Pd7Zn (Fm-3m)

Pd7Zn was derived from Au7Zn (Fm-3m) by replacing Au by Pd.

Method
r2SCAN: meta-GGA DFT (our DFT code), gave the structure
HSE06: hybrid DFT (our DFT code), at the r2SCAN geometry
PBEsol: plane-wave DFT (our DFT code), relaxed for itself

Computing times, on virtual CPUs of a shared AMD EPYC server
Method | k-points | One run
r2SCAN (our DFT code) | 8×8×8 | 35 s on 1 CPU
PBEsol (our DFT code) | 8×8×8 | 21 s on 1 CPU
MS2 (VASP) | 8×8×8 | not given
MS0 (VASP) | 8×8×8 | not given
HSE06 (our DFT code) | 7×7×7 | 33 s on 8 CPUs
PBEsol+DMFT (w2dynamics) | 12×12×12 | not given
One run is the wall time to compute the 8-atom cell from scratch, at fixed geometry with those k-points, plus any analysis of its bands, orbitals and charges, which differs between methods. DMFT's k-points and times are for primitive cells, which can have fewer atoms, and one run covers its bands and all the iterations of its loop.

The resistivity is only the part that phonons cause in a perfect, ordered crystal, by the Boltzmann equation with harmonic phonons and no thermal expansion. In tests, half of 74 compounds measured 1.1 to 2 times r2SCAN's value, or 1.2 to 2.1 times PBEsol's, in part from their defects. A quarter measured more, carbides often several times as much, and a few about a third less than was computed. HSE06 tends to make a metal's bands too wide and its moments too large, so a GGA is often nearer to measurement. The density of states is a broadened average over interpolated bands, and can be 20% or more from the value at the Fermi level itself.

Structure
data_Pd7Zn
_symmetry_space_group_name_H-M 'Fm-3m'
_symmetry_Int_Tables_number 225
_cell_length_a 7.779
_cell_length_b 7.779
_cell_length_c 7.779
_cell_angle_alpha 90
_cell_angle_beta 90
_cell_angle_gamma 90
loop_
_atom_site_label
_atom_site_fract_x
_atom_site_fract_y
_atom_site_fract_z
Zn1 0 0 0.5
Pd1 0 0 0
Pd2 0 0.25 0.25

Properties
Property | r2SCAN | HSE06 | PBEsol
Formation energy (eV/atom) | −0.179 | n/a | −0.171
Volume per atom (Å³) | 14.71 | n/a | 14.37
Resistivity from phonons at 300 K (mean over directions), in μΩ cm | 10.7 | n/a | 9.2
Bulk modulus (GPa) | n/a | n/a | 195
Density of states at E_F (states/eV per atom) | 1.46 | 1.05 | 1.51
Shear modulus (GPa) | n/a | n/a | 60

It has no band gap in r2SCAN, and the states at the Fermi level are mainly Pd d. It has none in HSE06 either. Dynamical mean-field theory (PBEsol+DMFT in w2dynamics; U = 5.1 eV and J = 0.7 eV on Pd d) describes the paramagnet at 600 K. Such results depend on U and J. The paramagnet is a Fermi liquid. It has a mass enhancement of 1.2 and no large unscreened d moment.

Stability
At 0 K, r2SCAN finds no imaginary vibration in a supercell of 64 atoms.